Relaxed structures: Ga2TeS

A uniaxial stress strained Ga2TeS along [1-100]. Positive strain is tensile. Indices refer to the conventional cell of the ordered crystal (P-3m1). The atoms and the rest of the lattice relaxed, so that the only stress is the imposed one.

Ga2TeS (P-3m1), relaxed in HSE06+D3 (VASP):
{"group": "P-3m1", "cell": {"a": 3.839, "c": 33.02}, "sites": [["Ga", "2d", "1/3", "2/3", 0.3288], ["Ga", "2d", "1/3", "2/3", 0.4025], ["Ga", "2d", "1/3", "2/3", 0.8474], ["Ga", "2d", "1/3", "2/3", 0.922], ["S", "2d", "1/3", "2/3", 0.0495], ["S", "2d", "1/3", "2/3", 0.1811], ["Te", "2d", "1/3", "2/3", 0.5562], ["Te", "2d", "1/3", "2/3", 0.7124]]}

Ga2TeS (P-3m1), relaxed in rev-vdW-DF2 (VASP):
{"group": "P-3m1", "cell": {"a": 3.87, "c": 32.313}, "sites": [["Ga", "2d", "1/3", "2/3", 0.3278], ["Ga", "2d", "1/3", "2/3", 0.4031], ["Ga", "2d", "1/3", "2/3", 0.8469], ["Ga", "2d", "1/3", "2/3", 0.9233], ["S", "2d", "1/3", "2/3", 0.0471], ["S", "2d", "1/3", "2/3", 0.183], ["Te", "2d", "1/3", "2/3", 0.5538], ["Te", "2d", "1/3", "2/3", 0.7151]]}

Ga2TeS (P-3m1), relaxed in r2SCAN+D3(BJ) (VASP):
{"group": "P-3m1", "cell": {"a": 3.839, "c": 32.313}, "sites": [["Ga", "2d", "1/3", "2/3", 0.3282], ["Ga", "2d", "1/3", "2/3", 0.4028], ["Ga", "2d", "1/3", "2/3", 0.8473], ["Ga", "2d", "1/3", "2/3", 0.9229], ["S", "2d", "1/3", "2/3", 0.048], ["S", "2d", "1/3", "2/3", 0.1819], ["Te", "2d", "1/3", "2/3", 0.555], ["Te", "2d", "1/3", "2/3", 0.7139]]}

Ga2TeS (P-3m1), relaxed in BEEF-vdW (VASP):
{"group": "P-3m1", "cell": {"a": 3.922, "c": 34.358}, "sites": [["Ga", "2d", "1/3", "2/3", 0.3297], ["Ga", "2d", "1/3", "2/3", 0.4017], ["Ga", "2d", "1/3", "2/3", 0.8484], ["Ga", "2d", "1/3", "2/3", 0.9212], ["S", "2d", "1/3", "2/3", 0.0511], ["S", "2d", "1/3", "2/3", 0.1795], ["Te", "2d", "1/3", "2/3", 0.5579], ["Te", "2d", "1/3", "2/3", 0.7106]]}

Ga2TeS (P-3m1), -1.6% uniaxial strain along [1-100], relaxed in HSE06+D3 (VASP):
{"group": "C2/m", "cell": {"a": 6.543, "b": 3.853, "c": 33.102, "beta": 90.06}, "sites": [["Ga", "4i", 0.1634, 0.5, 0.3476], ["Ga", "4i", 0.1635, 0.5, 0.4219], ["Ga", "4i", 0.1638, 0.5, 0.8292], ["Ga", "4i", 0.1642, 0.5, 0.9026], ["S", "4i", 0.1708, 0.5, 0.5494], ["S", "4i", 0.1712, 0.5, 0.6813], ["Te", "4i", 0.1714, 0.5, 0.0558], ["Te", "4i", 0.1723, 0.5, 0.2123]]}

Ga2TeS (P-3m1), -1.6% uniaxial strain along [1-100], relaxed in rev-vdW-DF2 (VASP):
{"group": "C2/m", "cell": {"a": 6.597, "b": 3.889, "c": 32.425, "beta": 90.06}, "sites": [["Ga", "4i", 0.1652, 0.5, 0.3469], ["Ga", "4i", 0.1657, 0.5, 0.423], ["Ga", "4i", 0.1678, 0.5, 0.8281], ["Ga", "4i", 0.1683, 0.5, 0.9031], ["S", "4i", 0.1689, 0.5, 0.5472], ["S", "4i", 0.1696, 0.5, 0.6832], ["Te", "4i", 0.1682, 0.5, 0.0536], ["Te", "4i", 0.1689, 0.5, 0.215]]}

Ga2TeS (P-3m1), -1.6% uniaxial strain along [1-100], relaxed in r2SCAN+D3(BJ) (VASP):
{"group": "C2/m", "cell": {"a": 6.543, "b": 3.855, "c": 32.429, "beta": 90.01}, "sites": [["Ga", "4i", 0.1641, 0.5, 0.4229], ["Ga", "4i", 0.1642, 0.5, 0.3476], ["Ga", "4i", 0.1645, 0.5, 0.8281], ["Ga", "4i", 0.1648, 0.5, 0.9024], ["S", "4i", 0.1704, 0.5, 0.6819], ["S", "4i", 0.1705, 0.5, 0.5478], ["Te", "4i", 0.1711, 0.5, 0.0552], ["Te", "4i", 0.1715, 0.5, 0.2141]]}

Ga2TeS (P-3m1), -1.6% uniaxial strain along [1-100], relaxed in BEEF-vdW (VASP):
{"group": "C2/m", "cell": {"a": 6.685, "b": 3.943, "c": 34.441, "beta": 90.02}, "sites": [["Ga", "4i", 0.163, 0.5, 0.8295], ["Ga", "4i", 0.163, 0.5, 0.4212], ["Ga", "4i", 0.1631, 0.5, 0.3486], ["Ga", "4i", 0.1632, 0.5, 0.9012], ["S", "4i", 0.1712, 0.5, 0.5509], ["S", "4i", 0.1712, 0.5, 0.6795], ["Te", "4i", 0.1731, 0.5, 0.0581], ["Te", "4i", 0.1735, 0.5, 0.211]]}

Ga2TeS (P-3m1), -0.8% uniaxial strain along [1-100], relaxed in HSE06+D3 (VASP):
{"group": "C2/m", "cell": {"a": 6.596, "b": 3.847, "c": 33.164, "beta": 90.03}, "sites": [["Ga", "4i", 0.1643, 0.5, 0.8295], ["Ga", "4i", 0.1645, 0.5, 0.3476], ["Ga", "4i", 0.1646, 0.5, 0.4218], ["Ga", "4i", 0.1646, 0.5, 0.9028], ["S", "4i", 0.1692, 0.5, 0.5497], ["S", "4i", 0.1694, 0.5, 0.681], ["Te", "4i", 0.1699, 0.5, 0.0559], ["Te", "4i", 0.1704, 0.5, 0.2118]]}

Ga2TeS (P-3m1), -0.8% uniaxial strain along [1-100], relaxed in rev-vdW-DF2 (VASP):
{"group": "C2/m", "cell": {"a": 6.65, "b": 3.881, "c": 32.375, "beta": 90.04}, "sites": [["Ga", "4i", 0.1662, 0.5, 0.347], ["Ga", "4i", 0.1664, 0.5, 0.4232], ["Ga", "4i", 0.1673, 0.5, 0.8279], ["Ga", "4i", 0.1677, 0.5, 0.9031], ["S", "4i", 0.1675, 0.5, 0.5472], ["S", "4i", 0.1679, 0.5, 0.6831], ["Te", "4i", 0.1674, 0.5, 0.0537], ["Te", "4i", 0.1679, 0.5, 0.215]]}

Ga2TeS (P-3m1), -0.8% uniaxial strain along [1-100], relaxed in r2SCAN+D3(BJ) (VASP):
{"group": "C2/m", "cell": {"a": 6.596, "b": 3.847, "c": 32.372, "beta": 90.01}, "sites": [["Ga", "4i", 0.1643, 0.5, 0.4229], ["Ga", "4i", 0.1643, 0.5, 0.3474], ["Ga", "4i", 0.165, 0.5, 0.8282], ["Ga", "4i", 0.1651, 0.5, 0.9026], ["S", "4i", 0.1696, 0.5, 0.5479], ["S", "4i", 0.1696, 0.5, 0.682], ["Te", "4i", 0.1695, 0.5, 0.0552], ["Te", "4i", 0.1696, 0.5, 0.214]]}

Ga2TeS (P-3m1), -0.8% uniaxial strain along [1-100], relaxed in BEEF-vdW (VASP):
{"group": "C2/m", "cell": {"a": 6.739, "b": 3.935, "c": 34.401, "beta": 90.03}, "sites": [["Ga", "4i", 0.1612, 0.5, 0.8294], ["Ga", "4i", 0.1615, 0.5, 0.9012], ["Ga", "4i", 0.1616, 0.5, 0.3485], ["Ga", "4i", 0.1616, 0.5, 0.4213], ["S", "4i", 0.1721, 0.5, 0.551], ["S", "4i", 0.1722, 0.5, 0.6794], ["Te", "4i", 0.1735, 0.5, 0.0583], ["Te", "4i", 0.174, 0.5, 0.211]]}

Ga2TeS (P-3m1), +0.8% uniaxial strain along [1-100], relaxed in HSE06+D3 (VASP):
{"group": "C2/m", "cell": {"a": 6.702, "b": 3.833, "c": 32.99, "beta": 90.01}, "sites": [["Ga", "4i", 0.1664, 0.5, 0.0972], ["Ga", "4i", 0.1665, 0.5, 0.171], ["Ga", "4i", 0.1677, 0.5, 0.578], ["Ga", "4i", 0.1677, 0.5, 0.6526], ["S", "4i", 0.1651, 0.5, 0.319], ["S", "4i", 0.1653, 0.5, 0.4503], ["Te", "4i", 0.1657, 0.5, 0.7879], ["Te", "4i", 0.1659, 0.5, 0.9439]]}

Ga2TeS (P-3m1), +0.8% uniaxial strain along [1-100], relaxed in rev-vdW-DF2 (VASP):
{"group": "C2/m", "cell": {"a": 6.757, "b": 3.861, "c": 32.264, "beta": 90.04}, "sites": [["Ga", "4i", 0.1658, 0.5, 0.0968], ["Ga", "4i", 0.1662, 0.5, 0.1723], ["Ga", "4i", 0.1672, 0.5, 0.5766], ["Ga", "4i", 0.1673, 0.5, 0.6531], ["S", "4i", 0.1654, 0.5, 0.3171], ["S", "4i", 0.1657, 0.5, 0.4529], ["Te", "4i", 0.1654, 0.5, 0.7849], ["Te", "4i", 0.1659, 0.5, 0.9462]]}

Ga2TeS (P-3m1), +0.8% uniaxial strain along [1-100], relaxed in r2SCAN+D3(BJ) (VASP):
{"group": "C2/m", "cell": {"a": 6.702, "b": 3.831, "c": 32.253, "beta": 90.01}, "sites": [["Ga", "4i", 0.1673, 0.5, 0.5769], ["Ga", "4i", 0.1673, 0.5, 0.6527], ["Ga", "4i", 0.1676, 0.5, 0.0972], ["Ga", "4i", 0.1677, 0.5, 0.172], ["S", "4i", 0.1655, 0.5, 0.3182], ["S", "4i", 0.1655, 0.5, 0.452], ["Te", "4i", 0.1644, 0.5, 0.786], ["Te", "4i", 0.1646, 0.5, 0.9449]]}

Ga2TeS (P-3m1), +0.8% uniaxial strain along [1-100], relaxed in BEEF-vdW (VASP):
{"group": "C2/m", "cell": {"a": 6.848, "b": 3.91, "c": 34.357, "beta": 90.04}, "sites": [["Ga", "4i", 0.1691, 0.5, 0.5787], ["Ga", "4i", 0.1692, 0.5, 0.6516], ["Ga", "4i", 0.1694, 0.5, 0.1705], ["Ga", "4i", 0.1696, 0.5, 0.0985], ["S", "4i", 0.1637, 0.5, 0.3207], ["S", "4i", 0.1641, 0.5, 0.4488], ["Te", "4i", 0.162, 0.5, 0.7893], ["Te", "4i", 0.1622, 0.5, 0.9418]]}

Ga2TeS (P-3m1), +1.6% uniaxial strain along [1-100], relaxed in HSE06+D3 (VASP):
{"group": "C2/m", "cell": {"a": 6.755, "b": 3.825, "c": 32.855, "beta": 90.01}, "sites": [["Ga", "4i", 0.1663, 0.5, 0.1715], ["Ga", "4i", 0.1663, 0.5, 0.6528], ["Ga", "4i", 0.1664, 0.5, 0.0974], ["Ga", "4i", 0.1665, 0.5, 0.5778], ["S", "4i", 0.1661, 0.5, 0.4504], ["S", "4i", 0.1662, 0.5, 0.3189], ["Te", "4i", 0.1646, 0.5, 0.7875], ["Te", "4i", 0.1646, 0.5, 0.9438]]}

Ga2TeS (P-3m1), +1.6% uniaxial strain along [1-100], relaxed in rev-vdW-DF2 (VASP):
{"group": "C2/m", "cell": {"a": 6.811, "b": 3.854, "c": 32.201, "beta": 90.05}, "sites": [["Ga", "4i", 0.1668, 0.5, 0.0969], ["Ga", "4i", 0.1675, 0.5, 0.1726], ["Ga", "4i", 0.1689, 0.5, 0.5764], ["Ga", "4i", 0.169, 0.5, 0.6531], ["S", "4i", 0.1633, 0.5, 0.3173], ["S", "4i", 0.1636, 0.5, 0.4529], ["Te", "4i", 0.1629, 0.5, 0.7847], ["Te", "4i", 0.1639, 0.5, 0.9461]]}

Ga2TeS (P-3m1), +1.6% uniaxial strain along [1-100], relaxed in r2SCAN+D3(BJ) (VASP):
{"group": "C2/m", "cell": {"a": 6.755, "b": 3.825, "c": 32.204, "beta": 90.01}, "sites": [["Ga", "4i", 0.1654, 0.5, 0.8471], ["Ga", "4i", 0.1659, 0.5, 0.923], ["Ga", "4i", 0.1661, 0.5, 0.403], ["Ga", "4i", 0.1668, 0.5, 0.3281], ["S", "4i", 0.1664, 0.5, 0.0482], ["S", "4i", 0.1669, 0.5, 0.1819], ["Te", "4i", 0.1642, 0.5, 0.7138], ["Te", "4i", 0.1648, 0.5, 0.5551]]}

Ga2TeS (P-3m1), +1.6% uniaxial strain along [1-100], relaxed in BEEF-vdW (VASP):
{"group": "C2/m", "cell": {"a": 6.902, "b": 3.908, "c": 34.299, "beta": 90.0}, "sites": [["Ga", "4i", 0.1648, 0.5, 0.0987], ["Ga", "4i", 0.165, 0.5, 0.1708], ["Ga", "4i", 0.1673, 0.5, 0.6515], ["Ga", "4i", 0.1674, 0.5, 0.5785], ["S", "4i", 0.1654, 0.5, 0.4489], ["S", "4i", 0.1655, 0.5, 0.3209], ["Te", "4i", 0.1656, 0.5, 0.7891], ["Te", "4i", 0.1658, 0.5, 0.9415]]}

Ga2TeS (P-3m1), +1.6% uniaxial strain along [1-100], other dimensions held, relaxed in HSE06+D3 (VASP):
{"group": "C2/m", "cell": {"a": 6.755, "b": 3.839, "c": 33.033, "beta": 90.0}, "sites": [["Ga", "4i", 0.1635, 0.5, 0.6526], ["Ga", "4i", 0.1636, 0.5, 0.5779], ["Ga", "4i", 0.1671, 0.5, 0.0975], ["Ga", "4i", 0.1676, 0.5, 0.1713], ["S", "4i", 0.169, 0.5, 0.4501], ["S", "4i", 0.1691, 0.5, 0.3193], ["Te", "4i", 0.1638, 0.5, 0.7879], ["Te", "4i", 0.1643, 0.5, 0.9433]]}

Ga2TeS (P-3m1), +1.6% uniaxial strain along [1-100], other dimensions held, relaxed in rev-vdW-DF2 (VASP):
{"group": "C2/m", "cell": {"a": 6.811, "b": 3.87, "c": 32.32, "beta": 90.0}, "sites": [["Ga", "4i", 0.1665, 0.5, 0.0969], ["Ga", "4i", 0.1671, 0.5, 0.1723], ["Ga", "4i", 0.1677, 0.5, 0.653], ["Ga", "4i", 0.1679, 0.5, 0.5765], ["S", "4i", 0.1647, 0.5, 0.4526], ["S", "4i", 0.1649, 0.5, 0.3175], ["Te", "4i", 0.164, 0.5, 0.7852], ["Te", "4i", 0.1645, 0.5, 0.9459]]}

Ga2TeS (P-3m1), +1.6% uniaxial strain along [1-100], other dimensions held, relaxed in r2SCAN+D3(BJ) (VASP):
{"group": "C2/m", "cell": {"a": 6.755, "b": 3.839, "c": 32.319, "beta": 90.0}, "sites": [["Ga", "4i", 0.1627, 0.5, 0.6528], ["Ga", "4i", 0.1628, 0.5, 0.5771], ["Ga", "4i", 0.1656, 0.5, 0.0972], ["Ga", "4i", 0.1658, 0.5, 0.1719], ["S", "4i", 0.1695, 0.5, 0.4516], ["S", "4i", 0.1697, 0.5, 0.3184], ["Te", "4i", 0.1655, 0.5, 0.7864], ["Te", "4i", 0.1657, 0.5, 0.9445]]}

Ga2TeS (P-3m1), +1.6% uniaxial strain along [1-100], other dimensions held, relaxed in BEEF-vdW (VASP):
{"group": "C2/m", "cell": {"a": 6.902, "b": 3.922, "c": 34.372, "beta": 90.0}, "sites": [["Ga", "4i", 0.165, 0.5, 0.5786], ["Ga", "4i", 0.165, 0.5, 0.6516], ["Ga", "4i", 0.1656, 0.5, 0.0988], ["Ga", "4i", 0.1658, 0.5, 0.1708], ["S", "4i", 0.1679, 0.5, 0.4486], ["S", "4i", 0.168, 0.5, 0.321], ["Te", "4i", 0.1652, 0.5, 0.7893], ["Te", "4i", 0.1655, 0.5, 0.9413]]}
